Relaxed structures: Ga4TeSe2S

Sheets with different numbers of (001) layers were taken from layered Ga4TeSe2S, stacked as in the bulk. Indices refer to the conventional cell of the ordered crystal (P2/m). Each sheet stands free in vacuum, and its atoms and in-plane lattice relaxed.

A sheet of Ga4TeSe2S (P2/m), 1 layer, relaxed in PBE+D3(BJ) (GPAW):
8
Lattice="3.8195 0 0 0 6.5821 0 0 0 18.0302" pbc="T T F"
Te 0 2.049 6.495
Se 1.91 5.351 6.76
Ga 1.91 0.94 7.92
Ga 0 4.272 7.919
Ga 1.91 0.988 10.373
Ga 0 4.224 10.372
S 0 2.057 11.382
Se 1.91 5.345 11.543

A sheet of Ga4TeSe2S (P2/m), 2 layers, relaxed in PBE+D3(BJ) (GPAW):
16
Lattice="3.8212 0 0 0 6.5827 0 0 0 26.0239" pbc="T T F"
Te 0 2.044 6.487
Se 1.911 5.348 6.755
Ga 1.911 0.939 7.914
Ga 0 4.267 7.91
Ga 1.911 0.985 10.367
Ga 0 4.219 10.361
S 0 2.055 11.373
Se 1.911 5.338 11.525
Se 1.911 1.052 14.499
S 0 4.336 14.65
Ga 0 2.171 15.663
Ga 1.911 5.405 15.657
Ga 0 2.123 18.114
Ga 1.911 5.452 18.11
Se 1.911 1.042 19.269
Te 0 4.347 19.537
